Relaxed structures: Sc2In3AlN6

In Sc2In3AlN6, every Al atom was replaced by B, Ga or Y. Each began in the structure of Sc2In3AlN6, and the atoms and the lattice relaxed within its symmetry.

Sc2In3BN6 (Cm), unstable to distortion according to a learned potential, relaxed in PBE (VASP):
{"group": "Cm", "cell": {"a": 17.173, "b": 3.101, "c": 6.072, "beta": 106.69}, "sites": [["B", "2a", 0.3441, 0, 0.5121], ["In", "2a", 0.0217, 0.5, 0.4442], ["In", "2a", 0.1531, 0, 0.8612], ["In", "2a", 0.4713, 0.5, 0.9203], ["N", "2a", 0.052, 0.5, 0.8294], ["N", "2a", 0.113, 0, 0.4345], ["N", "2a", 0.2392, 0.5, 0.839], ["N", "2a", 0.2711, 0, 0.3254], ["N", "2a", 0.379, 0.5, 0.5863], ["N", "2a", 0.422, 0, 0.1298], ["Sc", "2a", 0.2044, 0.5, 0.4744], ["Sc", "2a", 0.329, 0.5, 0.1433]]}

Sc2In3GaN6 (Cm), relaxed in PBE (VASP):
{"group": "Cm", "cell": {"a": 16.792, "b": 3.228, "c": 5.66, "beta": 108.93}, "sites": [["Ga", "2a", 0.3288, 0, 0.6396], ["In", "2a", 0.0013, 0.5, 0.5042], ["In", "2a", 0.1697, 0, 0.8355], ["In", "2a", 0.4947, 0.5, 0.9963], ["N", "2a", 0.083, 0.5, 0.9171], ["N", "2a", 0.0885, 0, 0.4186], ["N", "2a", 0.2514, 0, 0.2553], ["N", "2a", 0.2577, 0.5, 0.7425], ["N", "2a", 0.4069, 0.5, 0.5916], ["N", "2a", 0.415, 0, 0.1018], ["Sc", "2a", 0.1683, 0.5, 0.3362], ["Sc", "2a", 0.3345, 0.5, 0.1613]]}
